Tetragonal SmNiSi from first principles

SmNiSi was modelled from CeNiSi (I41md) by replacing Ce by Sm.

Structure relaxed by PBEsol in our DFT code. Relaxed separately: the hybrid HISS (our DFT code).

Computing times, on virtual CPUs of a shared AMD EPYC server
Method | k-points | One run
PBEsol (our DFT code) | 10×10×10 | 3.2 min on 2 CPUs
r2SCAN (our DFT code) | 10×10×10 | 1.7 min on 4 CPUs
HISS (our DFT code) | 8×8×8 | 6 min on 16 CPUs
PBEsol+DMFT (w2dynamics) | 10×10×10 | not given
One run is the wall time to compute the 6-atom cell from scratch, at fixed geometry with those k-points, plus any analysis of its bands, orbitals and charges, which differs between methods. DMFT's k-points and times are for primitive cells, which can have fewer atoms, and one run covers its bands and all the iterations of its loop.

PBEsol: Without U the 4f levels lie too near the Fermi level. HISS: An open 4f shell can settle in one of several states, which need not be the lowest. HISS tends to make a metal's bands too wide and its moments too large, so a GGA is often nearer to measurement. HISS is a doubly range-separated hybrid on PBE, with exact exchange only at middle range. The density of states is a broadened average over interpolated bands, and can be 20% or more from the value at the Fermi level itself. Bulk SmNiSi was computed with parallel spins. At its relaxed geometry under PBEsol, the lower of two antiparallel starts ends within 15 meV per magnetic atom, so the true order is left open.

The crystal is tetragonal (I41md). Its primitive cell in POSCAR format:
SmNiSi
1.0
0 -4.0476 0
-4.0476 0 0
2.0238 -2.0238 -6.7945
Si Ni Sm
2 2 2
Direct
0.5813 0.4187 0.8374
0.3313 0.1687 0.3374
0.4127 0.5873 0.1746
0.1627 0.3373 0.6746
0.999 0.001 0.002
0.749 0.751 0.502

Property | Method and value
Formation energy (eV/atom) | PBEsol gives −0.644
Spin moment per atom (μB) | PBEsol gives 1.87, HISS gives 1.72
Volume per atom (Å³) | PBEsol gives 18.55, HISS gives 18.72
Density of states at E_F (states/eV per atom) | PBEsol gives 3.69, HISS gives 0.48

It has no band gap in PBEsol, and the states at the Fermi level are mainly Sm f. It has none in HISS either. OFR2 in the program VASP has no result, as it failed a test of convergence. Dynamical mean-field theory (PBEsol+DMFT in w2dynamics; U = 8.5 eV and J = 0.93 eV on Ni d; no 4f states) describes the paramagnet at 600 K. Such results depend on U and J. The paramagnet is a Fermi liquid. It has a mass enhancement of 1.1 and no large unscreened d moment.

At 0 K, the machine-learned potential MACE-MPA-0 finds no imaginary vibration in a supercell of 24 atoms.